Relaxed structures: In2Ga

Films of In2Ga with (001) faces were cut to different thicknesses. Each has the bulk's composition, and bare surfaces. Indices refer to the conventional cell of the ordered crystal (Fmmm). On the tetragonal axes of the simpler crystal in which In and Ga aren't told apart, (001) is of the type {001}. The in-plane lattice was held at the bulk's, and all atoms relaxed.

In2Ga (I4/mmm), relaxed in PBEsol (GPAW):
{"group": "I4/mmm", "cell": {"a": 3.242, "c": 12.987}, "sites": [["Ga", "2b", 0, 0, 0.5], ["In", "4e", 0, 0, 0.1578]]}

The (001) surface of In2Ga (I4/mmm), 6.3 Å film, relaxed in PBEsol (GPAW):
3
Lattice="3.2411 0.0065 0 -0.0065 3.2411 0 0 0 16.9587" pbc="T T F"
In 0 0 6.461
Ga 1.617 1.624 8.479
In 0 0 10.498

The (001) surface of In2Ga (I4/mmm), 12.6 Å film, relaxed in PBEsol (GPAW):
6
Lattice="3.2411 0.0065 0 -0.0065 3.2411 0 0 0 23.2532" pbc="T T F"
In 0 0 6.289
Ga 1.617 1.624 8.345
In 0 0 10.4
In 1.617 1.624 12.853
Ga 0 0 14.908
In 1.617 1.624 16.964

The (001) surface of In2Ga (I4/mmm), 18.9 Å film, relaxed in PBEsol (GPAW):
9
Lattice="3.2411 0.0065 0 -0.0065 3.2411 0 0 0 29.5476" pbc="T T F"
In 0 0 6.232
Ga 1.617 1.624 8.284
In 0 0 10.296
In 1.617 1.624 12.737
Ga 0 0 14.774
In 1.617 1.624 16.811
In 0 0 19.252
Ga 1.617 1.624 21.264
In 0 0 23.315
